Relaxed structures: TeAsI

One point defect at a time was put into TeAsI: As vacancy; Li interstitial. The perfect cell has 36 atoms. Its lattice was held, and the atoms relaxed.

TeAsI (C2/m), relaxed in r2SCAN+D3(BJ):
{"group": "C2/m", "cell": {"a": 13.797, "b": 4.058, "c": 9.105, "beta": 131.14}, "sites": [["As", "4i", 0.1296, 0, 0.7632], ["I", "4i", 0.0792, 0.5, 0.3578], ["Te", "4i", 0.1908, 0, 0.1059]]}

TeAsI (C2/m), relaxed in rVV10:
{"group": "C2/m", "cell": {"a": 13.748, "b": 4.134, "c": 9.118, "beta": 130.07}, "sites": [["As", "4i", 0.1308, 0, 0.7638], ["I", "4i", 0.0821, 0.5, 0.3582], ["Te", "4i", 0.1884, 0, 0.1089]]}

A neutral As vacancy in TeAsI (C2/m), 36-atom cell, spin-polarized, relaxed in r2SCAN+D3(BJ):
35
Lattice="-6.9173 -6.0864 0.0081 6.9173 -6.0864 -0.0081 1.8279 0 13.675" pbc="T T T"
I -2.277 -6.066 1.342
I 4.623 -4.054 1.341
I 4.639 -8.134 1.358
Te 0.981 -8.139 1.872
Te -5.932 -6.096 1.91
Te 0.979 -4.061 1.87
As -1.183 -8.128 3.39
As 2.08 -6.097 3.4
As 5.733 -6.109 3.395
As -1.193 -4.073 3.366
As 2.083 -10.153 3.461
As 2.096 -2.032 3.504
Te -0.061 -6.097 4.94
Te -0.09 -10.15 4.966
Te -0.102 -2.042 4.969
I 3.207 -8.133 5.469
I -3.785 -6.14 5.504
I 3.189 -4.03 5.477
I -1.491 -4.137 8.047
I -1.297 -8.052 8.192
I 5.559 -6.058 8.291
Te 2.085 -6.114 8.627
Te 1.879 -10.209 8.774
Te 1.677 -2.221 9.028
As -0.296 -6.014 9.838
As 3.056 -8.217 10.28
As 3.15 -4.248 10.307
As -0.218 -10.108 10.364
As -3.973 -6.23 10.405
Te 0.762 -3.597 11.252
Te 0.868 -7.978 11.735
Te 7.802 -5.883 11.996
I -2.768 -4.066 12.299
I -2.762 -8.096 12.355
I 4.15 -6.124 12.361

A neutral As vacancy in TeAsI (C2/m), 36-atom cell, spin-polarized, relaxed in rVV10:
35
Lattice="-7.0492 -6.2016 -0.0204 7.0492 -6.2016 0.0204 1.919 0 13.6135" pbc="T T T"
I 4.722 -8.293 1.33
I -2.316 -6.18 1.272
I 4.698 -4.126 1.326
Te 1.019 -8.298 1.82
Te -6.023 -6.211 1.816
Te 1.009 -4.137 1.809
As -1.191 -8.277 3.384
As 2.118 -6.209 3.39
As 5.855 -6.222 3.399
As -1.203 -4.143 3.355
As 2.123 -10.345 3.45
As 2.132 -2.067 3.48
Te -0.1 -10.346 4.997
Te -0.069 -6.205 4.973
Te -0.107 -2.079 4.994
I 3.284 -8.288 5.483
I -3.845 -6.273 5.522
I 3.277 -4.11 5.501
I -1.485 -4.179 7.97
I -1.31 -8.211 8.105
I 5.757 -6.209 8.239
Te 2.202 -6.227 8.549
Te 1.982 -10.401 8.691
Te 1.766 -2.278 8.935
As -0.221 -6.131 9.815
As 3.173 -8.356 10.23
As -0.175 -10.303 10.308
As -4.033 -6.329 10.34
As 3.253 -4.29 10.277
Te 0.788 -3.662 11.227
Te 0.93 -8.113 11.726
Te 7.936 -6.021 11.996
I -2.704 -4.155 12.239
I -2.753 -8.271 12.316
I 4.281 -6.248 12.367

A neutral Li interstitial in TeAsI (C2/m), 36-atom cell, relaxed in r2SCAN+D3(BJ):
{"group": "C2", "cell": {"a": 13.835, "b": 12.173, "c": 13.797, "beta": 97.55}, "sites": [["As", "4c", 0.1153, 0.6651, 0.2554], ["As", "4c", 0.1153, 0.0011, 0.2554], ["As", "4c", 0.1186, 0.3331, 0.2492], ["As", "4c", 0.1202, 0.4957, 0.7462], ["As", "4c", 0.1202, 0.1705, 0.7462], ["As", "4c", 0.1214, 0.8331, 0.7452], ["I", "4c", 0.1763, 0.4998, 0.1017], ["I", "4c", 0.1763, 0.1664, 0.1017], ["I", "4c", 0.1775, 0.3331, 0.6001], ["I", "4c", 0.181, 0.6658, 0.5975], ["I", "4c", 0.181, 0.8331, 0.0993], ["I", "4c", 0.181, 0.0004, 0.5975], ["Li", "2a", 0, 0.8332, 0], ["Te", "4c", 0.0493, 0.8331, 0.3666], ["Te", "4c", 0.0514, 0.499, 0.3644], ["Te", "4c", 0.0514, 0.1672, 0.3644], ["Te", "4c", 0.0526, 0.3331, 0.8611], ["Te", "4c", 0.0546, 0.0003, 0.8576], ["Te", "4c", 0.0546, 0.6659, 0.8576]]}

A neutral Li interstitial in TeAsI (C2/m), 36-atom cell, relaxed in rVV10:
{"group": "C2", "cell": {"a": 14.098, "b": 12.403, "c": 13.748, "beta": 98.19}, "sites": [["As", "4c", 0.1154, 0.6649, 0.2558], ["As", "4c", 0.1154, 0.0012, 0.2558], ["As", "4c", 0.1183, 0.3331, 0.2504], ["As", "4c", 0.1201, 0.1706, 0.7465], ["As", "4c", 0.1201, 0.4956, 0.7464], ["As", "4c", 0.1211, 0.8331, 0.7459], ["I", "4c", 0.1766, 0.5001, 0.0986], ["I", "4c", 0.1766, 0.1661, 0.0986], ["I", "4c", 0.1787, 0.3331, 0.5976], ["I", "4c", 0.1811, 0.8331, 0.0988], ["I", "4c", 0.1812, 0.6658, 0.5951], ["I", "4c", 0.1812, 0.0005, 0.5952], ["Li", "2a", 0, 0.8328, 0], ["Te", "4c", 0.0511, 0.8331, 0.3701], ["Te", "4c", 0.0528, 0.1675, 0.3684], ["Te", "4c", 0.0529, 0.4987, 0.3684], ["Te", "4c", 0.0539, 0.3331, 0.8649], ["Te", "4c", 0.0563, 0.0009, 0.8612], ["Te", "4c", 0.0564, 0.6653, 0.8611]]}
